Relaxed structures: Ti5V3C4

One point defect at a time was put into Ti5V3C4: C vacancy (site 1 of 4); C vacancy (site 3 of 4); Ti vacancy (site 4 of 5). The perfect cell has 36 atoms. Its lattice was held, and the atoms relaxed.

A neutral C vacancy (site 1 of 4) in Ti5V3C4 (Cm), 36-atom cell, relaxed in r2SCAN:
35
Lattice="5.0062 -4.5593 -0.3712 5.0062 4.5593 -0.3712 -2.7973 0 9.8529" pbc="T T T"
V 3.363 0 0.294
V 3.4 -3.042 0.512
V 3.4 3.042 0.512
C 7.145 0 0.623
C 2.154 -1.517 0.978
C 2.154 1.517 0.978
Ti 5.725 -1.517 1.124
Ti 5.725 1.517 1.124
Ti 0.761 0 1.488
Ti 7.772 0 2.599
Ti 2.771 -1.518 2.954
Ti 2.771 1.518 2.954
C 6.442 -1.526 3.143
C 6.442 1.526 3.143
C 1.442 0 3.517
Ti 5.123 -3.044 3.696
Ti 5.128 0 3.686
Ti 5.123 3.044 3.696
V 2.054 -3.036 5.442
V 2.054 3.036 5.442
V 2.035 0 5.469
C 5.855 0 5.625
C 0.842 -1.507 6.024
C 0.842 1.507 6.024
Ti 4.436 -1.53 6.142
Ti 4.436 1.53 6.142
Ti -0.593 0 6.598
Ti 6.489 0 7.623
Ti 1.549 -1.58 8.017
Ti 1.549 1.58 8.017
C 5.058 -1.502 8.108
C 5.058 1.502 8.108
V 3.773 -2.989 8.569
V 3.769 0 8.577
V 3.773 2.989 8.569

A neutral C vacancy (site 1 of 4) in Ti5V3C4 (Cm), 36-atom cell, relaxed in PBEsol:
35
Lattice="4.8289 -4.5297 -0.2142 4.8289 4.5297 -0.2142 -2.382 0 9.9513" pbc="T T T"
V 3.292 0 0.362
V 3.318 -3.022 0.55
V 3.318 3.022 0.55
C 6.927 0 0.871
C 2.12 -1.508 1.085
C 2.12 1.508 1.085
Ti 5.558 -1.504 1.42
Ti 5.558 1.504 1.42
Ti 0.768 0 1.634
Ti 7.619 0 2.814
Ti 2.793 -1.509 3.024
Ti 2.793 1.509 3.024
C 6.308 -1.517 3.401
C 6.308 1.517 3.401
C 1.493 0 3.628
Ti 5.033 -3.027 4.04
Ti 5.034 0 4.023
Ti 5.033 3.027 4.04
V 2.191 -3.015 5.5
V 2.17 0 5.54
V 2.191 3.015 5.5
C 5.862 0 5.925
C 1.028 -1.499 6.167
C 1.028 1.499 6.167
Ti 4.494 -1.518 6.482
Ti 4.494 1.518 6.482
Ti -0.377 0 6.761
Ti 6.549 0 7.904
Ti 1.77 -1.559 8.139
Ti 1.77 1.559 8.139
C 5.151 -1.502 8.424
C 5.151 1.502 8.424
V 3.929 -3.028 8.947
V 3.929 3.028 8.947
V 3.914 0 8.954

A neutral C vacancy (site 3 of 4) in Ti5V3C4 (Cm), 36-atom cell, relaxed in r2SCAN:
35
Lattice="5.0062 -4.5593 -0.3712 5.0062 4.5593 -0.3712 -2.7973 0 9.8529" pbc="T T T"
V 3.418 -3.035 0.53
V 3.415 0 0.543
V 3.418 3.035 0.53
C 7.167 0 0.637
C 2.158 -1.507 1.027
C 2.158 1.507 1.027
Ti 5.76 -1.528 1.142
Ti 5.76 1.528 1.142
Ti 0.686 0 1.402
Ti 7.805 0 2.635
Ti 2.797 -1.513 3.015
Ti 2.797 1.513 3.015
C 6.45 -1.519 3.144
C 6.45 1.519 3.144
Ti 5.131 -3.062 3.63
Ti 5.105 0 3.641
Ti 5.131 3.062 3.63
V 2.035 -3.027 5.422
V 2.035 3.027 5.422
V 2.093 0 5.49
C 5.84 0 5.607
C 0.836 -1.516 5.97
C 0.836 1.516 5.97
Ti 4.417 -1.525 6.12
Ti 4.417 1.525 6.12
Ti -0.576 0 6.478
Ti 6.476 0 7.611
Ti 1.468 -1.515 7.977
Ti 1.468 1.515 7.977
C 5.047 -1.518 8.107
C 5.047 1.518 8.107
C 0.043 0 8.479
V 3.794 -3.046 8.604
V 3.788 0 8.588
V 3.794 3.046 8.604

A neutral C vacancy (site 3 of 4) in Ti5V3C4 (Cm), 36-atom cell, relaxed in PBEsol:
35
Lattice="4.8289 -4.5297 -0.2142 4.8289 4.5297 -0.2142 -2.382 0 9.9513" pbc="T T T"
V 3.327 -3.011 0.566
V 3.316 0 0.587
V 3.327 3.011 0.566
C 6.944 0 0.892
C 2.106 -1.493 1.129
C 2.106 1.493 1.129
Ti 5.584 -1.52 1.438
Ti 5.584 1.52 1.438
Ti 0.664 0 1.557
Ti 7.642 0 2.843
Ti 2.821 -1.499 3.069
Ti 2.821 1.499 3.069
C 6.313 -1.515 3.406
C 6.313 1.515 3.406
Ti 5.05 -3.068 3.972
Ti 5.014 0 4.002
Ti 5.05 3.068 3.972
V 2.181 -3.005 5.483
V 2.24 0 5.505
V 2.181 3.005 5.483
C 5.862 0 5.912
C 1.036 -1.506 6.118
C 1.036 1.506 6.118
Ti 4.479 -1.516 6.467
Ti 4.479 1.516 6.467
Ti -0.332 0 6.662
Ti 6.529 0 7.905
Ti 1.698 -1.508 8.11
Ti 1.698 1.508 8.11
C 5.148 -1.512 8.421
C 5.148 1.512 8.421
C 0.318 0 8.639
V 3.937 -3.022 8.985
V 3.934 0 8.968
V 3.937 3.022 8.985

A neutral Ti vacancy (site 4 of 5) in Ti5V3C4 (Cm), 36-atom cell, relaxed in r2SCAN:
35
Lattice="5.0062 -4.5593 -0.3712 5.0062 4.5593 -0.3712 -2.7973 0 9.8529" pbc="T T T"
V 3.432 -3.091 0.524
V 3.456 0 0.537
V 3.432 3.091 0.524
C 7.192 0 0.615
C 2.209 -1.541 1.026
C 2.209 1.541 1.026
Ti 5.805 -1.507 1.162
Ti 5.805 1.507 1.162
Ti 0.787 0 1.448
Ti 2.738 -1.48 3.017
Ti 2.738 1.48 3.017
C 6.416 -1.591 3.168
C 6.416 1.591 3.168
C 1.356 0 3.498
Ti 5.188 0 3.598
Ti 5.019 -3.094 3.678
Ti 5.019 3.094 3.678
V 2.019 -3.002 5.389
V 1.997 0 5.439
V 2.019 3.002 5.389
C 5.862 0 5.568
C 0.804 -1.514 5.984
C 0.804 1.514 5.984
Ti 4.41 -1.515 6.118
Ti 4.41 1.515 6.118
Ti -0.587 0 6.579
Ti 6.489 0 7.601
Ti 1.483 -1.531 7.985
Ti 1.483 1.531 7.985
C 5.071 -1.512 8.102
C 5.071 1.512 8.102
C 0.077 0 8.507
V 3.823 -3.03 8.608
V 3.8 0 8.554
V 3.823 3.03 8.608

A neutral Ti vacancy (site 4 of 5) in Ti5V3C4 (Cm), 36-atom cell, relaxed in PBEsol:
35
Lattice="4.8289 -4.5297 -0.2142 4.8289 4.5297 -0.2142 -2.382 0 9.9513" pbc="T T T"
V 3.357 -3.049 0.565
V 3.374 0 0.558
V 3.357 3.049 0.565
C 7.024 0 0.907
C 2.165 -1.521 1.116
C 2.165 1.521 1.116
Ti 5.644 -1.49 1.465
Ti 5.644 1.49 1.465
Ti 0.777 0 1.602
Ti 2.78 -1.473 3.068
Ti 2.78 1.473 3.068
C 6.34 -1.56 3.431
C 6.34 1.56 3.431
C 1.409 0 3.602
Ti 5.109 0 3.932
Ti 4.935 -3.068 4.009
Ti 4.935 3.068 4.009
V 2.158 -2.997 5.467
V 2.135 0 5.495
V 2.158 2.997 5.467
C 5.853 0 5.874
C 0.983 -1.506 6.115
C 0.983 1.506 6.115
Ti 4.461 -1.499 6.45
Ti 4.461 1.499 6.45
Ti -0.375 0 6.734
Ti 6.522 0 7.885
Ti 1.694 -1.522 8.096
Ti 1.694 1.522 8.096
C 5.15 -1.504 8.419
C 5.15 1.504 8.419
C 0.335 0 8.651
V 3.954 -3.014 8.989
V 3.937 0 8.964
V 3.954 3.014 8.989
